Monoclinic W2MoTiSi5 from first principles

W2MoTiSi5 was derived from W2MoGeSi5 (Cm; itself made from WSi2 by substitution) by replacing Ge by Ti.

VASP relaxed the cell in r2SCAN, with PBE PAW potentials (Si, Ti_sv, Mo_sv, W_sv), a 500 eV cutoff, Gaussian smearing of 0.1 eV. A copy was also relaxed with PBEsol (GPAW), the machine-learned potential PET-MAD-S 1.6 and LAK (VASP).

Computing times, on virtual CPUs of a shared Intel Xeon server
Method | k-points | One run
r2SCAN (VASP) | 7×7×7 | not given
r2SCAN (GPAW) | 7×7×7 | 4.7 min on 8 CPUs
PBEsol (GPAW) | 7×7×7 | 2.4 min on 6 CPUs
LAK (VASP) | 7×7×7 | not given
PET-MAD-S 1.6 | n/a | under 1 s on 1 CPU
One run is the wall time to compute the 9-atom cell from scratch, at fixed geometry with those k-points, plus any analysis of its bands, orbitals and charges, which differs between methods.

The density of states is a broadened average over interpolated bands, and can be 20% or more from the value at the Fermi level itself. A review of the runs doubts the density of states, as the average over energy may be far from the value at the Fermi level itself, and can even change the other way.

data_W2MoTiSi5
_symmetry_space_group_name_H-M 'Cm'
_symmetry_Int_Tables_number 8
_cell_length_a 12.186
_cell_length_b 4.568
_cell_length_c 4.62
_cell_angle_alpha 90
_cell_angle_beta 101.67
_cell_angle_gamma 90
loop_
_atom_site_label
_atom_site_fract_x
_atom_site_fract_y
_atom_site_fract_z
Si1 0.1118 0 0.5531
Si2 0.2268 0 0.1261
Si3 0.7765 0 0.8771
Si4 0.449 0 0.219
Si5 0.5518 0 0.7726
Ti1 0.8859 0 0.4364
Mo1 0.6653 0 0.3316
W1 0.0035 0 0.0057
W2 0.3294 0 0.6785

Property | r2SCAN | PBEsol | PET-MAD-S 1.6 | LAK
Formation energy (eV/atom) | −0.285 | −0.392 | −0.313 | −0.213
Volume per atom (Å³) | 13.99 | 13.88 | 13.86 | 14.16
Bulk modulus (GPa) | n/a | n/a | 199 | n/a
Density of states at E_F (states/eV per atom) | 0.13 | 0.18 | n/a | 0.11

It has no band gap in r2SCAN.

At 0 K, PET-MAD-S 1.6 finds no imaginary vibration in a supercell of 72 atoms.